Computed properties of SbOBr2I (C2/m)

This crystal was built from NbOBr2I (C2) by replacing Nb by Sb.

How was it computed?
Structure relaxed by rev-vdW-DF2 in the program VASP.

Computing times, on virtual CPUs of a shared Intel Xeon server
Method | k-points | One run
rev-vdW-DF2 (VASP) | 8×8×8 | 3.3 min on 8 CPUs
r2SCAN+D3(BJ) (VASP) | 8×8×8 | 5.2 min on 8 CPUs
mBEEF (VASP) | 8×8×8 | 5.5 min on 8 CPUs
HSE06+D3(BJ) (VASP) | 5×5×5 | 58 min on 16 CPUs
One run is the wall time to compute the 10-atom cell from scratch, at fixed geometry with those k-points, plus any analysis of its bands, orbitals and charges, which differs between methods.

The formation energy's elemental references include the Br2 molecule and the I2 molecule. The density of states is a broadened average over interpolated bands, and can be 20% or more from the value at the Fermi level itself.

Where are the atoms?
data_SbOBr2I
_symmetry_space_group_name_H-M 'C2/m'
_symmetry_Int_Tables_number 12
_cell_length_a 13.586
_cell_length_b 3.886
_cell_length_c 11.851
_cell_angle_alpha 90
_cell_angle_beta 115.59
_cell_angle_gamma 90
loop_
_atom_site_label
_atom_site_fract_x
_atom_site_fract_y
_atom_site_fract_z
O1 0.0831 0 0.1602
Br1 0.3813 0 0.0449
Br2 0.1776 0 0.7188
Sb1 0.6139 0 0.1813
I1 0.4063 0 0.5892

What does the calculation predict?
Method | Formation energy (eV/atom) | Volume per atom (Å³) | Density of states at E_F (states/eV per atom)
rev-vdW-DF2 | −0.724 | 28.22 | 0.36

It has no band gap in rev-vdW-DF2, and the states at the Fermi level are mainly I p and Br p.